SbB5N6 (Cm)

This crystal was modelled from AlB5N6 (Cm; itself made from BN by substitution) by replacing Al by Sb.

We optimised the atoms and lattice with plane-wave rev-vdW-DF2 in VASP, keeping the symmetry. We then ran the hybrid HSE06@PBE (GPAW) and LAK (VASP) on the result.

Computing times, on virtual CPUs of a shared server
Method | k-points | One run
rev-vdW-DF2 (VASP) | 6×6×4 | not given
LAK (VASP) | 6×6×4 | not given
HSE06@PBE (GPAW) | 4×4×2 | 6.3 min on 2 CPUs
One run is the wall time to compute the 12-atom cell from scratch, at fixed geometry with those k-points, plus any analysis of its bands, orbitals and charges, which differs between methods.

The cell's proportions changed by 42% as it relaxed. The HSE06@PBE k-mesh misses a band edge, which was reached by a step of 0.19 eV along the rev-vdW-DF2 bands. In rev-vdW-DF2, the valence edge lies off the points of symmetry and was only roughly located, which at times puts the hole mass 10% or more off.

data_SbB5N6
_symmetry_space_group_name_H-M 'Cm'
_symmetry_Int_Tables_number 8
_cell_length_a 4.475
_cell_length_b 7.756
_cell_length_c 8.014
_cell_angle_alpha 90
_cell_angle_beta 101.5
_cell_angle_gamma 90
loop_
_atom_site_label
_atom_site_fract_x
_atom_site_fract_y
_atom_site_fract_z
B1 0.9077 0 0.964
B2 0.1038 0.3332 0.5682
B3 0.4072 0.1665 0.9636
N1 0.5747 0 0.9654
N2 0.2856 0.184 0.5622
N3 0.0746 0.1667 0.9654
N4 0.7264 0 0.5505
Sb1 0.0543 0 0.4096

Property | Method and value
Band gap (eV) | rev-vdW-DF2 gives 2.77, HSE06@PBE gives 3.85, LAK gives 3.14
Formation energy (eV/atom) | rev-vdW-DF2 gives −0.957
Volume per atom (Å³) | rev-vdW-DF2 gives 11.36
Harmonic-mean electron mass (m_e) | rev-vdW-DF2 gives 1.017, LAK gives 0.943
Harmonic-mean hole mass (m_e) | rev-vdW-DF2 gives 1.25, LAK gives 1.22

In rev-vdW-DF2 the gap is indirect; the valence edge is mainly N p. The tight-binding model GFN1-xTB has no result, as it relaxes the parent to another structure.